BaCu2TiS3Se (P1)

This crystal was built from BaCu2GeS3Se (P1) by replacing Ge by Ti.

r2SCAN: meta-GGA DFT (our DFT code), gave the structure
HSE06: hybrid DFT (VASP), at the r2SCAN geometry
PBEsol: plane-wave DFT (our DFT code), relaxed for itself

Computing times, on virtual CPUs of a shared AMD EPYC server
Method | k-points | One run
r2SCAN (our DFT code) | 4×5×5 | 1.9 min on 1 CPU
PBEsol (our DFT code) | 4×5×5 | 68 s on 1 CPU
LAK (VASP) | 4×5×5 | not given
SCAN0 (VASP) | 3×3×3 | not given
HSE06 (VASP) | 3×3×3 | not given
One run is the wall time to compute the 8-atom cell from scratch, at fixed geometry with those k-points, plus any analysis of its bands, orbitals and charges, which differs between methods.

The formation energy's elemental references include the S8 molecule.

The crystal is triclinic (P1). Its primitive cell in POSCAR format:
BaCu2TiS3Se
1.0
2.1371 -6.0412 -0.0598
3.3756 -2.2935 4.8012
-3.0569 -2.209 4.89
S Cu Ti Se Ba
3 2 1 1 1
Direct
0.228 0.8874 0.5024
0.5051 0.0085 0.8895
0.8849 0.5931 0.5156
0.3073 0.4548 0.5838
0.5746 0.6541 0.3156
0.5351 0.9523 0.545
0.495 0.3784 0.2089
0.9884 0.0074 0.9862

Property | r2SCAN | HSE06 | PBEsol
Band gap (eV) | 1.07 | 1.92 | 0.86
Formation energy (eV/atom) | −1.289 | n/a | −1.114
Volume per atom (Å³) | 23.49 | n/a | 22.54
Bulk modulus (GPa) | n/a | n/a | 47
Harmonic-mean hole mass (m_e) | 0.65 | n/a | 0.56
Shear modulus (GPa) | n/a | n/a | 21

In r2SCAN the gap is direct; the valence edge is mainly Cu d and S p; the conduction edge is mainly Ti d. SCAN0 typically makes a semiconductor's gap 0.7 eV too wide. The hybrid SCAN0 in the program VASP disagrees on the band gap, giving 2.80 eV. Local-orbital BLYP in the program SIESTA has no result, as its relaxation didn't settle in 14 steps. The hybrid HSE06 in our DFT code has no result, as its relaxation didn't settle in 14 steps.

At 0 K, r2SCAN finds no imaginary vibration at the zone centre.